Relaxed structures: Ge2Si

Films of Ge2Si with (101) faces were cut to different thicknesses. Hydrogen caps every broken bond. Indices refer to the conventional cell of the ordered crystal (I41/amd). On the cubic axes of the simpler crystal in which Si and Ge aren't told apart, (101) is of the type {331}. The in-plane lattice was held at the bulk's, and all atoms relaxed.

The (101) surface of Ge2Si (I41/amd), 3.9 Å film, hydrogen-capped, relaxed in r2SCAN (VASP):
12
Lattice="8.8207 0.0011 0 -0.886 3.8518 0 0 0 18.6285" pbc="T T F"
H 4.971 3.171 6.537
H 2.443 0.562 7.192
H -0.337 1.95 7.753
Si 4.4 3.04 7.908
Ge 3.571 0.821 8.204
Ge 7.949 1.828 9.187
Ge 6.169 3.447 9.442
Ge 2.612 0.601 10.424
Si 0.898 2.234 10.72
H 5.635 3.324 10.876
H 3.741 0.86 11.437
H 0.327 2.103 12.091

The (101) surface of Ge2Si (I41/amd), 3.9 Å film, hydrogen-capped, relaxed in PBEsol (GPAW):
12
Lattice="8.8343 0 0 -0.8878 3.8599 0 0 0 18.6285" pbc="T T F"
H 4.981 3.178 6.515
H 2.421 0.557 7.177
H -0.322 1.958 7.733
Si 4.404 3.045 7.902
Ge 3.572 0.822 8.201
Ge 7.961 1.831 9.188
Ge 6.178 3.453 9.441
Ge 2.621 0.603 10.428
Si 0.901 2.239 10.727
H 5.627 3.326 10.895
H 3.772 0.868 11.451
H 0.324 2.107 12.114

The (101) surface of Ge2Si (I41/amd), 7.7 Å film, hydrogen-capped, relaxed in r2SCAN (VASP):
18
Lattice="8.8207 0.0011 0 -0.886 3.8518 0 0 0 22.4842" pbc="T T F"
H 5.023 3.183 6.555
H 2.47 0.568 7.164
H -0.364 1.944 7.768
Si 4.427 3.046 7.916
Ge 3.59 0.826 8.189
Ge 7.942 1.827 9.214
Ge 6.148 3.442 9.52
Ge 2.64 0.607 10.428
Si 0.903 2.236 10.747
Si 5.281 3.242 11.737
Ge 4.43 1.019 12.057
Ge 0.036 2.036 12.965
Ge 7.063 3.652 13.27
Ge 3.479 0.8 14.296
Si 1.757 2.432 14.568
H 6.548 3.534 14.717
H 4.6 1.058 15.32
H 1.161 2.295 15.929

The (101) surface of Ge2Si (I41/amd), 7.7 Å film, hydrogen-capped, relaxed in PBEsol (GPAW):
18
Lattice="8.8343 0 0 -0.8878 3.8599 0 0 0 22.4842" pbc="T T F"
H 5.028 3.189 6.532
H 2.447 0.563 7.146
H -0.348 1.952 7.743
Si 4.427 3.05 7.91
Ge 3.588 0.825 8.184
Ge 7.954 1.829 9.21
Ge 6.158 3.448 9.513
Ge 2.644 0.608 10.429
Si 0.903 2.24 10.75
Si 5.289 3.249 11.734
Ge 4.437 1.021 12.055
Ge 0.035 2.04 12.971
Ge 7.073 3.659 13.274
Ge 3.493 0.803 14.3
Si 1.765 2.438 14.574
H 6.541 3.537 14.741
H 4.634 1.066 15.338
H 1.165 2.3 15.953

The (101) surface of Ge2Si (I41/amd), 11.6 Å film, hydrogen-capped, relaxed in r2SCAN (VASP):
24
Lattice="8.8207 0.0011 0 -0.886 3.8518 0 0 0 26.3399" pbc="T T F"
H 5.01 3.18 6.561
H 2.47 0.568 7.16
H -0.341 1.949 7.783
Si 4.42 3.045 7.925
Ge 3.581 0.824 8.195
Ge 7.947 1.828 9.223
Ge 6.153 3.443 9.519
Ge 2.634 0.606 10.437
Si 0.898 2.234 10.772
Si 5.296 3.246 11.74
Ge 4.441 1.022 12.043
Ge 0.031 2.035 13.002
Ge 7.039 3.647 13.338
Ge 3.515 0.809 14.297
Si 1.774 2.436 14.6
Si 6.172 3.448 15.568
Ge 5.323 1.224 15.903
Ge 0.917 2.239 16.821
Ge 0.01 0.002 17.116
Ge 4.375 1.006 18.145
Si 2.65 2.637 18.414
H 7.411 3.732 18.557
H 5.486 1.262 19.18
H 2.06 2.502 19.778

The (101) surface of Ge2Si (I41/amd), 11.6 Å film, hydrogen-capped, relaxed in PBEsol (GPAW):
24
Lattice="8.8343 0 0 -0.8878 3.8599 0 0 0 26.3399" pbc="T T F"
H 5.018 3.186 6.534
H 2.447 0.563 7.136
H -0.324 1.957 7.754
Si 4.422 3.049 7.915
Ge 3.58 0.823 8.184
Ge 7.959 1.831 9.215
Ge 6.162 3.449 9.51
Ge 2.637 0.607 10.432
Si 0.898 2.239 10.77
Si 5.303 3.252 11.736
Ge 4.446 1.023 12.04
Ge 0.03 2.039 13.003
Ge 7.051 3.654 13.337
Ge 3.522 0.81 14.3
Si 1.777 2.441 14.604
Si 6.182 3.454 15.57
Ge 5.331 1.226 15.908
Ge 0.919 2.243 16.83
Ge 0.01 0.002 17.125
Ge 4.389 1.01 18.155
Si 2.659 2.644 18.425
H 7.405 3.735 18.585
H 5.522 1.27 19.204
H 2.063 2.506 19.806
